Crystal record: Ta2RuNiSi2 (R-3m)

Ta2RuNiSi2 was modelled from Hf2RuNiSi2 (R-3m; itself made from CoSi2 by substitution) by replacing Hf by Ta.

LDA: plane-wave DFT (VASP), gave the structure
PET-OMat-S: machine-learned potential, relaxed for itself

Computing times, on virtual CPUs of a shared server
Method | k-points | One run
LDA (VASP) | 11×11×11 | 2.7 min on 1 CPU
r2SCAN (VASP) | 11×11×11 | 5.1 min on 6 CPUs
PET-OMat-S | n/a | under 1 s on 1 CPU
One run is the wall time to compute the 6-atom cell from scratch, at fixed geometry with those k-points, plus any analysis of its bands, orbitals and charges, which differs between methods.

The density of states is a broadened average over interpolated bands, and can be 20% or more from the value at the Fermi level itself. The orbitals' densities at the program's own Fermi level add up to more than the LDA density of states. Two such values in three are over 10% too low, and some by half. The properties listed below are for a state with no moment on Ni.

The crystal is trigonal (R-3m). Its primitive cell in POSCAR format:
Ta2RuNiSi2
1.0
-1.9737 3.4186 0
1.9737 3.4186 0
-1.9737 -1.1395 -7.0908
Si Ni Ru Ta
2 1 1 2
Direct
0.1271 0.7458 0.6187
0.8729 0.2542 0.3813
0.5 0 0.5
0 0 0
0.3819 0.2362 0.8543
0.6181 0.7638 0.1457

At 0 K, PET-OMat-S finds no imaginary vibration in a supercell of 24 atoms.

Property | LDA | PET-OMat-S
Formation energy (eV/atom) | −0.129 | −0.115
Volume per atom (Å³) | 15.95 | 16.65
Bulk modulus (GPa) | n/a | 160
Density of states at E_F (states/eV per atom) | 0.25 | n/a

It has no band gap in LDA.